Nb3Au5 (Im-3m)

This crystal was modelled from Nb (Im-3m) by replacing 62.5% of the Nb by Au in an ordered pattern.

How was it computed?
VASP relaxed the cell in PBEsol, with PBE PAW potentials (Nb_sv, Au), a 450 eV cutoff, Gaussian smearing of 0.1 eV. A copy was also relaxed with the machine-learned potential PET-OMAD-S.

Computing times, on virtual CPUs of a shared server
Method | k-points | One run
PBEsol (VASP) | 8×8×8 | 2.7 min on 1 CPU
PET-OMAD-S | n/a | under 1 s on 1 CPU
One run is the wall time to compute the 8-atom cell from scratch, at fixed geometry with those k-points, plus any analysis of its bands, orbitals and charges, which differs between methods.

A machine-learned potential finds that this structure, once disturbed, distorts and gains at least 100 meV per atom. The density of states is a broadened average over interpolated bands, and can be 20% or more from the value at the Fermi level itself.

What does the calculation predict?
Property | PBEsol | PET-OMAD-S
Formation energy (eV/atom) | 0.145 | 0.088
Volume per atom (Å³) | 17.43 | 17.37
Density of states within 0.4 eV of E_F (states/eV per atom) | 1.19 | n/a

It has no band gap in PBEsol, and the states at the Fermi level are mainly Nb d.

What is known of its stability?
At 0 K, PBEsol finds it unstable against strain. In PBEsol it is unstable against its elements.

Where are the atoms?
Cubic, Im-3m (No. 229), with a = 6.533 Å
Au 8c (1/4, 1/4, 1/4), 2a (0, 0, 0)
Nb 6b (0, 0, 1/2)